Relaxed structures: Ti2NbAl9

In Ti2NbAl9, every Ti atom was replaced by Zr, Ta or W. Each began in the structure of Ti2NbAl9, and the atoms and the lattice relaxed within its symmetry.

Ti2NbAl9 (C2/m), relaxed in PBE (VASP):
{"group": "C2/m", "cell": {"a": 13.881, "b": 5.435, "c": 5.106, "beta": 96.27}, "sites": [["Al", "2b", 0, 0.5, 0], ["Al", "4h", 0, 0.2512, 0.5], ["Al", "4i", 0.1674, 0, 0.3362], ["Al", "8j", 0.1672, 0.2503, 0.8327], ["Nb", "2a", 0, 0, 0], ["Ti", "4i", 0.1666, 0.5, 0.3323]]}

Zr2NbAl9 (C2/m), relaxed in r2SCAN (VASP):
{"group": "C2/m", "cell": {"a": 14.133, "b": 5.514, "c": 5.218, "beta": 96.84}, "sites": [["Al", "2b", 0, 0.5, 0], ["Al", "4h", 0, 0.2482, 0.5], ["Al", "4i", 0.1638, 0, 0.3297], ["Al", "8j", 0.1654, 0.2485, 0.835], ["Nb", "2a", 0, 0, 0], ["Zr", "4i", 0.1676, 0.5, 0.3358]]}

Zr2NbAl9 (C2/m), relaxed in PBE (VASP):
{"group": "C2/m", "cell": {"a": 14.211, "b": 5.542, "c": 5.248, "beta": 96.9}, "sites": [["Al", "2b", 0, 0.5, 0], ["Al", "4h", 0, 0.2484, 0.5], ["Al", "4i", 0.1638, 0, 0.3299], ["Al", "8j", 0.1654, 0.2486, 0.8349], ["Nb", "2a", 0, 0, 0], ["Zr", "4i", 0.1676, 0.5, 0.3357]]}

Ta2NbAl9 (C2/m), relaxed in r2SCAN (VASP):
{"group": "C2/m", "cell": {"a": 13.789, "b": 5.42, "c": 5.05, "beta": 95.7}, "sites": [["Al", "2b", 0, 0.5, 0], ["Al", "4h", 0, 0.2504, 0.5], ["Al", "4i", 0.1664, 0, 0.3336], ["Al", "8j", 0.1669, 0.2502, 0.833], ["Nb", "2a", 0, 0, 0], ["Ta", "4i", 0.1665, 0.5, 0.3328]]}

Ta2NbAl9 (C2/m), relaxed in PBE (VASP):
{"group": "C2/m", "cell": {"a": 13.88, "b": 5.453, "c": 5.086, "beta": 95.79}, "sites": [["Al", "2b", 0, 0.5, 0], ["Al", "4h", 0, 0.2503, 0.5], ["Al", "4i", 0.1664, 0, 0.3333], ["Al", "8j", 0.1668, 0.2501, 0.8329], ["Nb", "2a", 0, 0, 0], ["Ta", "4i", 0.1665, 0.5, 0.3327]]}

W2NbAl9 (P-1), relaxed in PBE (VASP):
{"group": "P-1", "cell": {"a": 5.007, "b": 5.423, "c": 7.27, "alpha": 70.81, "beta": 84.51, "gamma": 88.18}, "sites": [["Al", "1c", 0, 0.5, 0], ["Al", "2i", 0.1652, 0.0929, 0.3329], ["Al", "2i", 0.1689, 0.589, 0.337], ["Al", "2i", 0.3523, 0.1455, 0.6526], ["Al", "2i", 0.4979, 0.7488, 0.0002], ["Nb", "1a", 0, 0, 0], ["W", "2i", 0.3186, 0.6354, 0.6792]]}

Zr2NbAl9 (C2/m), held on the lattice of Ti2NbAl9, relaxed in r2SCAN (VASP):
{"group": "C2/m", "cell": {"a": 13.795, "b": 5.405, "c": 5.071, "beta": 96.19}, "sites": [["Al", "2b", 0, 0.5, 0], ["Al", "4h", 0, 0.248, 0.5], ["Al", "4i", 0.1644, 0, 0.3294], ["Al", "8j", 0.1654, 0.2485, 0.8345], ["Nb", "2a", 0, 0, 0], ["Zr", "4i", 0.1675, 0.5, 0.3353]]}

Zr2NbAl9 (C2/m), held on the lattice of Ti2NbAl9, relaxed in PBE (VASP):
{"group": "C2/m", "cell": {"a": 13.881, "b": 5.435, "c": 5.106, "beta": 96.27}, "sites": [["Al", "2b", 0, 0.5, 0], ["Al", "4h", 0, 0.2481, 0.5], ["Al", "4i", 0.1644, 0, 0.3298], ["Al", "8j", 0.1655, 0.2486, 0.8345], ["Nb", "2a", 0, 0, 0], ["Zr", "4i", 0.1675, 0.5, 0.3352]]}
